Monoclinic Co2Pt2NiRh2 from first principles

This crystal was built from Co2Pt2Cu3 (R3m; itself made from Cu by substitution) by replacing Cu by Ni, then replacing 66.7% of the Ni by Rh in an ordered pattern.

Method
PBEsol: plane-wave DFT (VASP), gave the structure
SevenNet-l3i5: machine-learned potential, relaxed for itself
r2SCAN: meta-GGA DFT (VASP), at the PBEsol geometry

Computing times, on virtual CPUs of a shared Intel Xeon server
Method | k-points | One run
PBEsol (VASP) | 12×7×2 | 3.7 min on 16 CPUs
r2SCAN (VASP) | 12×7×2 | 12 min on 16 CPUs
SevenNet-l3i5 | n/a | 1 s on 1 CPU
One run is the wall time to compute the 14-atom cell from scratch, at fixed geometry with those k-points, plus any analysis of its bands, orbitals and charges, which differs between methods.

The density of states is a broadened average over interpolated bands, and can be 20% or more from the value at the Fermi level itself. The spins were started parallel, and another order may lie lower.

Properties
Property | PBEsol | SevenNet-l3i5 | r2SCAN
Formation energy (eV/atom) | 0.059 | 0.037 | n/a
Spin moment per atom (μB) | 0.73 | n/a | 0.95
Volume per atom (Å³) | 12.89 | 13.38 | n/a
Bulk modulus (GPa) | n/a | 242 | n/a
Density of states within 0.4 eV of E_F (states/eV per atom) | 1.36 | n/a | 1.08

It has no band gap in PBEsol, and the states at the Fermi level are mainly Rh d, Co d and Pt d.

Stability
At 0 K, SevenNet-l3i5 finds no imaginary vibration at the zone centre. In PBEsol it is unstable against its elements.

Structure
Monoclinic, Pm (No. 6), with a = 4.580 Å, b = 2.647 Å, c = 14.967 Å, β = 95.9°
Co 1a (0.876, 0, 0.5842), 1b (0.345, 1/2, 0.5827), 1a (0.288, 0, 0.8528), 1b (0.782, 1/2, 0.8521)
Rh 1a (0.995, 0, 0.9835), 1b (0.928, 1/2, 0.2875), 1a (0.430, 0, 0.2876), 1a (0.573, 0, 0.7155)
Ni 1b (0.494, 1/2, 0.9839), 1b (0.072, 1/2, 0.7184)
Pt 1a (0.709, 0, 0.1334), 1b (0.212, 1/2, 0.1346), 1a (0.147, 0, 0.4404), 1b (0.648, 1/2, 0.4434)